Crystal record: Pt3Ni3Zn2 (Pmmm)

The starting structure is a calculated one from the Alexandria database (agm003329411).

Our DFT code relaxed the cell in r2SCAN, with our DFT code's soft PAW datasets, plane waves to 500 eV, Gaussian smearing of 0.1 eV. A copy was also relaxed with the hybrid HSE06 (our DFT code) and PBEsol (our DFT code).

Computing times, on virtual CPUs of a shared AMD EPYC server
Method | k-points | One run
r2SCAN (our DFT code) | 11×11×6 | 2.5 min on 2 CPUs
PBEsol (our DFT code) | 11×11×6 | 2 min on 1 CPU
mBEEF (VASP) | 11×11×6 | not given
r2SCAN (our DFT code, second run) | 11×11×6 | 1.7 min on 2 CPUs
HSE06 (our DFT code) | 9×9×5 | 90 s on 16 CPUs
PBEsol+DMFT (w2dynamics) | 10×10×6 | not given
One run is the wall time to compute the 8-atom cell from scratch, at fixed geometry with those k-points, plus any analysis of its bands, orbitals and charges, which differs between methods. DMFT's k-points and times are for primitive cells, which can have fewer atoms, and one run covers its bands and all the iterations of its loop.

r2SCAN tends to overstate a metal's moments. HSE06 tends to make a metal's bands too wide and its moments too large, so a GGA is often nearer to measurement. The density of states is a broadened average over interpolated bands, and can be 20% or more from the value at the Fermi level itself. Bulk Pt3Ni3Zn2 was computed with parallel spins. At its relaxed geometry under PBEsol, one antiparallel start ends within 15 meV per magnetic atom, so the true order is left open. That test may not hold for r2SCAN, which finds much larger moments.

The crystal is orthorhombic (Pmmm). Its primitive cell in POSCAR format:
Pt3Ni3Zn2
1.0
3.8152 0 0
0 3.8625 0
0 0 7.0944
Ni Zn Pt
3 2 3
Direct
0 0 0
0.5 0 0.2423
0.5 0 0.7577
0 0.5 0.2443
0 0.5 0.7557
0 0 0.5
0.5 0.5 0
0.5 0.5 0.5

Property | Method and value
Formation energy (eV/atom) | r2SCAN gives −0.295, HSE06 gives −0.450, PBEsol gives −0.256
Spin moment per atom (μB) | r2SCAN gives 0.32, HSE06 gives 0.37, PBEsol gives 0.21
Volume per atom (Å³) | r2SCAN gives 13.07, HSE06 gives 13.46, PBEsol gives 12.83
Bulk modulus (GPa) | r2SCAN gives 206, PBEsol gives 217
Density of states at E_F (states/eV per atom) | r2SCAN gives 0.59, HSE06 gives 0.31, PBEsol gives 0.95

It has no band gap in r2SCAN, and the states at the Fermi level are mainly Ni d and Pt d. It has none in HSE06 either. Dynamical mean-field theory (PBEsol+DMFT in w2dynamics; U = 8.5 eV and J = 0.93 eV on Ni d) describes the paramagnet at 600 K. Such results depend on U and J. The paramagnet is a Fermi liquid. It has a mass enhancement of 2.0 and no large unscreened d moment.

At 0 K, PBEsol finds no imaginary vibration at the zone centre, though the machine-learned potential SevenNet-0 finds a vibration that is very soft or unstable.